Trigonal Cs2AgBr from first principles

Cs2AgBr was modelled from Cs2AgCl (R3m) by replacing Cl by Br.

We optimised the atoms and lattice with plane-wave HSE06 in VASP, keeping the symmetry. We then ran TASK (GPAW) on the result. For comparison we relaxed it with r2SCAN (VASP) and the machine-learned potential MACE-MPA-0.

Computing times, on virtual CPUs of a shared Intel Xeon server
Method | k-points | One run
HSE06 (VASP) | 3×3×3 | not given
r2SCAN (VASP) | 7×7×7 | not given
revTPSS (VASP) | 7×7×7 | not given
TASK (GPAW) | 7×7×7 | 10 min on 2 CPUs
B3PW91 (VASP) | 4×4×4 | not given
MACE-MPA-0 | n/a | under 1 s on 1 CPU
One run is the wall time to compute the 4-atom cell from scratch, at fixed geometry with those k-points, plus any analysis of its bands, orbitals and charges, which differs between methods. Semilocal runs correct the energies, forces and stresses of HSE06 (VASP) for a coarse k-mesh, and a single run's time leaves them out.

The formation energy's elemental references include the Br2 molecule. TASK is a meta-GGA for band gaps, whose exchange depends strongly on the kinetic energy density, with LDA correlation. The HSE06 k-mesh is coarse, which can put its gap about 0.05 eV off.

The crystal is trigonal (R3m). Its primitive cell in JSON:
{"lattice_angstrom": [[2.6061, 4.5139, 0.0], [-2.6061, 4.5139, 0.0], [0.0, -3.0093, 9.201]], "species": ["Br", "Ag", "Cs", "Cs"], "fractional": [[0.4085, 0.4085, 0.2256], [0.5758, 0.5758, 0.7273], [0.9979, 0.9979, 0.9938], [0.8193, 0.8193, 0.4578]]}

Band gap (eV): HSE06 gives 1.77, r2SCAN gives 1.73, TASK gives 3.35
Formation energy (eV/atom): HSE06 gives −0.903, r2SCAN gives −0.958, MACE-MPA-0 gives −0.894
Volume per atom (Å³): HSE06 gives 54.12, r2SCAN gives 51.58, MACE-MPA-0 gives 53.81
Bulk modulus (GPa): MACE-MPA-0 gives 7
Harmonic-mean electron mass (m_e): r2SCAN gives 0.400, TASK gives 0.874
Harmonic-mean hole mass (m_e): r2SCAN gives 2.18, TASK gives 3.15
Shear modulus (GPa): MACE-MPA-0 gives 3
Debye temperature from elasticity (K): MACE-MPA-0 gives 78
Highest TO phonon at Γ (cm⁻¹): r2SCAN gives 78, MACE-MPA-0 gives 64

In HSE06 the gap is indirect; the valence edge is mainly Ag s.

At 0 K, PBEsol in the program VASP finds no imaginary vibration at the zone centre.